Orthorhombic Cr2MoFe6Si3 from first principles

This crystal was derived from CrFe2Si (Fm-3m) by replacing 33.3% of the Cr by Mo in an ordered pattern.

The geometry is from PBEsol (420 eV cutoff) under symmetry constraints. Values from the machine-learned potential MACE-MPA-0 and r2SCAN follow a separate relaxation.

Computing times, on virtual CPUs of a shared AMD EPYC server
Method | k-points | One run
PBEsol | 12×12×12 | 2.3 min on 4 CPUs
r2SCAN | 12×12×12 | 3.8 min on 4 CPUs
MACE-MPA-0 | n/a | under 1 s on 1 CPU
PBEsol+DMFT (w2dynamics) | 10×10×10 | not given
One run is the wall time to compute the 12-atom cell from scratch, at fixed geometry with those k-points, plus any analysis of its bands, orbitals and charges, which differs between methods. DMFT's k-points and times are for primitive cells, which can have fewer atoms, and one run covers its bands and all the iterations of its loop.

The density of states is a broadened average over interpolated bands, and can be 20% or more from the value at the Fermi level itself. Bulk Cr2MoFe6Si3 was computed with parallel spins. At its relaxed geometry under PBEsol, the lower of two antiparallel starts ends within 15 meV per magnetic atom, so the true order is left open. The k-mesh alone changes the proportions of a cell here by 7.5%, so axial ratios and single lattice constants are uncertain by about that much.

The crystal is orthorhombic (Immm). Its primitive cell in extended XYZ format, in Å:
12
Lattice="0 2.8279 2.8279 5.4779 0 0 2.7389 2.821 -5.6489" pbc="T T T"
Si 2.739 0 0
Si 2.739 2.808 -2.808
Si 5.478 2.841 -0.013
Mo 0 0 0
Cr 5.478 2.823 -2.823
Cr 2.739 2.826 0.002
Fe 1.398 1.414 1.414
Fe 6.834 4.221 -1.393
Fe 4.095 1.428 -1.428
Fe 4.08 1.414 1.414
Fe 4.122 4.221 -1.393
Fe 1.383 1.428 -1.428

Property | PBEsol | MACE-MPA-0 | r2SCAN
Formation energy (eV/atom) | −0.300 | −0.242 | n/a
Spin moment per atom (μB) | 0.48 | n/a | 0.50
Volume per atom (Å³) | 10.93 | 11.16 | 11.16
Bulk modulus (GPa) | n/a | 231 | n/a
Density of states within 0.4 eV of E_F (states/eV per atom) | 1.02 | n/a | 0.59

It has no band gap in PBEsol, and the states at the Fermi level are mainly Fe d and Cr d. Dynamical mean-field theory (PBEsol+DMFT in w2dynamics; U = 4.5 eV and J = 0.7 eV on Cr d; U = 6.6 eV and J = 0.82 eV on Fe d; U = 3.2 eV and J = 0.53 eV on Mo d) describes the paramagnet at 600 K. Such results depend on U and J. The paramagnet is a bad metal, in which d electrons of Cr scatter too strongly to form quasiparticles, so it has no mass enhancement. It has unscreened d moments of up to 1.8 μB.

At 0 K, PBEsol finds no imaginary vibration at the zone centre.